Computed properties of Pb3CdTe3S (Pmmm)

Pb3CdTe3S was built from Pb3CdS4 (Pmmm; itself made from PbS by substitution) by replacing 75% of the S by Te in an ordered pattern.

The geometry is from r2SCAN (our DFT code, 500 eV cutoff) under symmetry constraints. Single-point runs followed with the hybrid MN12-SX (VASP). Values from PBEsol (our DFT code) and r2SCAN+rVV10+SOC (our DFT code) follow a separate relaxation.

Computing times, on virtual CPUs of a shared Intel Xeon server
Method | k-points | One run
r2SCAN (our DFT code) | 7×5×3 | 2 min on 1 CPU
PBEsol (our DFT code) | 7×5×3 | 61 s on 1 CPU
r2SCAN+rVV10+SOC (our DFT code) | 7×5×3 | 2.4 min on 2 CPUs
MN12-SX (VASP) | 4×3×2 | not given
HSE06 (our DFT code) | 4×3×2 | 2 min on 1 CPU
One run is the wall time to compute the 8-atom cell from scratch, at fixed geometry with those k-points, plus any analysis of its bands, orbitals and charges, which differs between methods. Semilocal runs correct the energies, forces and stresses of HSE06 (our DFT code) for a coarse k-mesh, and a single run's time leaves them out.

A machine-learned potential finds that this structure, once disturbed, distorts and gains at least 22 meV per atom. The formation energy's elemental references include the S8 molecule. MN12-SX is a screened hybrid meta-GGA of the Minnesota family, fitted to molecules and solids.

The crystal is orthorhombic (Pmmm). Its primitive cell in POSCAR format:
Pb3CdTe3S
1.0
4.3742 0 0
0 6.4482 0
0 0 8.871
Te S Cd Pb
3 1 1 3
Direct
0 0.5 0
0.5 0 0.7273
0.5 0 0.2727
0 0.5 0.5
0 0 0.5
0 0 0
0.5 0.5 0.723
0.5 0.5 0.2769

Cd has 2 S at 3.22 and 4 Te at 2.98 Å.

At 0 K, r2SCAN finds it unstable, with imaginary vibration at the zone centre (down to 96i cm⁻¹).

Band gap (eV): r2SCAN gives 0.00, MN12-SX gives 0.42, PBEsol gives 0.00, r2SCAN+rVV10+SOC gives 0.00
Formation energy (eV/atom): r2SCAN gives −0.500, PBEsol gives −0.361, r2SCAN+rVV10+SOC gives −0.426
Volume per atom (Å³): r2SCAN gives 31.28, PBEsol gives 30.04, r2SCAN+rVV10+SOC gives 30.53
Bulk modulus (GPa): PBEsol gives 49
Shear modulus (GPa): PBEsol gives 24
Debye temperature from elasticity (K): PBEsol gives 186

It has no band gap in r2SCAN.